Crystal record: K2BaCdBiSb (I212121)

K2BaCdBiSb was built from K2CaCdSb2 (P-4m2) by replacing 50% of the Sb by Bi in an ordered pattern, then replacing Ca by Ba.

The geometry is from PBEsol (420 eV cutoff) under symmetry constraints. Values from the hybrid HSE06 and the machine-learned potential SevenNet-l3i5 follow a separate relaxation.

Computing times, on virtual CPUs of a shared AMD EPYC server
Method | k-points | One run
PBEsol | 4×4×4 | 2 min on 1 CPU
r2SCAN | 4×4×4 | 40 s on 2 CPUs
PBE0 | 2×2×2 | 43 s on 2 CPUs
HSE06 | 4×4×4 | 68 s on 8 CPUs
SevenNet-l3i5 | n/a | under 1 s on 1 CPU
One run is the wall time to compute the 12-atom cell from scratch, at fixed geometry with those k-points, plus any analysis of its bands, orbitals and charges, which differs between methods. Semilocal runs correct the energies, forces and stresses of PBE0 for a coarse k-mesh, and a single run's time leaves them out.

Spin-orbit coupling is left out of the properties listed below, though the crystal holds Bi and Sb.

{"space_group": "I212121 (No. 24)", "abc_angstrom": [7.381, 7.389, 17.121], "angles": [90, 90, 90], "sites": [["K", "4c", 0, 0.25, 0.6741], ["K", "4c", 0, 0.25, 0.1811], ["Ba", "4b", 0.25, 0.4947, 0], ["Cd", "4b", 0.25, 0.9923, 0], ["Bi", "4c", 0, 0.25, 0.8825], ["Sb", "4c", 0, 0.25, 0.3908]]}

Band gap (eV): PBEsol gives 0.09, HSE06 gives 0.62
Formation energy (eV/atom): PBEsol gives −0.507, HSE06 gives −0.604, SevenNet-l3i5 gives −0.559
Volume per atom (Å³): PBEsol gives 38.91, HSE06 gives 40.76, SevenNet-l3i5 gives 40.54
Bulk modulus (GPa): SevenNet-l3i5 gives 13
Harmonic-mean electron mass (m_e): HSE06 gives 0.097

PBE0 typically makes a semiconductor's gap 0.5 eV too wide. The hybrid PBE0 in a DFT program disagrees on the band gap, giving 1.26 eV.

At 0 K, PBEsol finds no imaginary vibration at the zone centre.